Relaxed structures: Na2SrV4O12

A uniaxial stress strained Na2SrV4O12 along [110]. Positive strain is tensile. The atoms and the rest of the lattice relaxed, so that the only stress is the imposed one.

Na2SrV4O12 (P4/nbm), relaxed in PBEsol (Quantum ESPRESSO):
{"group": "P4/nbm", "origin": 2, "cell": {"a": 10.552, "c": 4.994}, "sites": [["Na", "4f", 0, 0, 0.5], ["O", "8m", 0.1319, 0.6319, 0.1519], ["O", "16n", 0.054, 0.183, 0.764], ["Sr", "2b", 0.25, 0.25, 0.5], ["V", "8k", 0.0327, 0.75, 0]]}

Na2SrV4O12 (P4/nbm), -3% uniaxial strain along [110], relaxed in PBEsol (Quantum ESPRESSO):
{"group": "Cmme", "cell": {"a": 14.476, "b": 15.051, "c": 5.049}, "sites": [["Na", "4d", 0, 0, 0.5], ["Na", "4f", 0.25, 0.25, 0.5], ["O", "8m", 0, 0.1356, 0.1505], ["O", "8n", 0.1219, 0.25, 0.8457], ["O", "16o", 0.1178, 0.0646, 0.7662], ["O", "16o", 0.1885, 0.1312, 0.2343], ["Sr", "4b", 0.25, 0, 0.5], ["V", "16o", 0.1111, 0.1423, 0.9966]]}

Na2SrV4O12 (P4/nbm), -1.5% uniaxial strain along [110], relaxed in PBEsol (Quantum ESPRESSO):
{"group": "Cmme", "cell": {"a": 14.7, "b": 14.989, "c": 5.022}, "sites": [["Na", "4d", 0, 0, 0.5], ["Na", "4f", 0.25, 0.25, 0.5], ["O", "8m", 0, 0.1337, 0.1513], ["O", "8n", 0.12, 0.25, 0.847], ["O", "16o", 0.1182, 0.0646, 0.765], ["O", "16o", 0.187, 0.1313, 0.2351], ["Sr", "4b", 0.25, 0, 0.5], ["V", "16o", 0.1098, 0.1418, 0.9983]]}

Na2SrV4O12 (P4/nbm), +1.5% uniaxial strain along [110], relaxed in PBEsol (Quantum ESPRESSO):
{"group": "Cmme", "cell": {"a": 14.86, "b": 15.147, "c": 4.97}, "sites": [["Na", "4d", 0, 0, 0.5], ["Na", "4f", 0.25, 0.25, 0.5], ["O", "8m", 0, 0.1337, 0.1501], ["O", "8n", 0.12, 0.25, 0.8482], ["O", "16o", 0.1184, 0.066, 0.7629], ["O", "16o", 0.1856, 0.1312, 0.2369], ["Sr", "4b", 0.25, 0, 0.5], ["V", "16o", 0.1092, 0.1424, 0.9983]]}

Na2SrV4O12 (P4/nbm), +3% uniaxial strain along [110], relaxed in PBEsol (Quantum ESPRESSO):
{"group": "Cmme", "cell": {"a": 14.794, "b": 15.371, "c": 4.947}, "sites": [["Na", "4d", 0, 0, 0.5], ["Na", "4f", 0.25, 0.25, 0.5], ["O", "8m", 0, 0.1356, 0.1482], ["O", "8n", 0.1218, 0.25, 0.8481], ["O", "16o", 0.1183, 0.0675, 0.7616], ["O", "16o", 0.1857, 0.1309, 0.2376], ["Sr", "4b", 0.25, 0, 0.5], ["V", "16o", 0.1098, 0.1435, 0.9964]]}

Na2SrV4O12 (P4/nbm), +3% uniaxial strain along [110], other dimensions held, relaxed in PBEsol (Quantum ESPRESSO):
{"group": "Cmme", "cell": {"a": 14.923, "b": 15.371, "c": 4.994}, "sites": [["Na", "4d", 0, 0, 0.5], ["Na", "4f", 0.25, 0.25, 0.5], ["O", "8m", 0, 0.1346, 0.1435], ["O", "8n", 0.1216, 0.25, 0.8522], ["O", "16o", 0.119, 0.068, 0.7618], ["O", "16o", 0.1845, 0.1303, 0.2367], ["Sr", "4b", 0.25, 0, 0.5], ["V", "16o", 0.1095, 0.1432, 0.9968]]}
